Tetragonal Zr2NiPtGe2 from first principles

This crystal was built from ZrPtGe (F-43m; itself made from TiPtGe by substitution) by making a 1 + 1 superlattice of Pt and Ni (001) planes.

Method
The geometry is from PBEsol (our DFT code, 420 eV cutoff) under symmetry constraints. Values from the machine-learned potential PET-OMat-S follow a separate relaxation.

Computing times, on virtual CPUs of a shared Intel Xeon (Granite Rapids) server
Method | k-points | One run
PBEsol (our DFT code) | 6×6×4 | 42 s on 1 CPU
mBJ (VASP) | 6×6×4 | not given
PET-OMat-S | n/a | under 1 s on 1 CPU
One run is the wall time to compute the 6-atom cell from scratch, at fixed geometry with those k-points, plus any analysis of its bands, orbitals and charges, which differs between methods.

The properties listed below are for a state with no moment on Ni. Spin-orbit coupling is left out of the properties listed below, though the crystal holds Pt.

Structure
The crystal is tetragonal (P-4m2). Its primitive cell in POSCAR format:
Zr2NiPtGe2
1.0
4.2139 0 0
0 4.2139 0
0 0 6.0343
Ge Zr Ni Pt
2 2 1 1
Direct
0.5 0.5 0.0076
0 0 0.4924
0 0 0.0168
0.5 0.5 0.4832
0 0.5 0.25
0.5 0 0.75

Properties
Band gap (eV): PBEsol gives 0.41
Formation energy (eV/atom): PBEsol gives −0.921, PET-OMat-S gives −0.875
Volume per atom (Å³): PBEsol gives 17.86, PET-OMat-S gives 18.47
Bulk modulus (GPa): PBEsol gives 154, PET-OMat-S gives 140
Harmonic-mean electron mass (m_e): PBEsol gives 0.739
Harmonic-mean hole mass (m_e): PBEsol gives 0.48
Shear modulus (GPa): PBEsol gives 74, PET-OMat-S gives 69

In PBEsol the gap is indirect; the conduction edge is mainly Zr d and Ni d. LDA in the program GPAW has no result, as it didn't converge within the allowed steps.

Stability
At 0 K, PBEsol finds no imaginary vibration at the zone centre.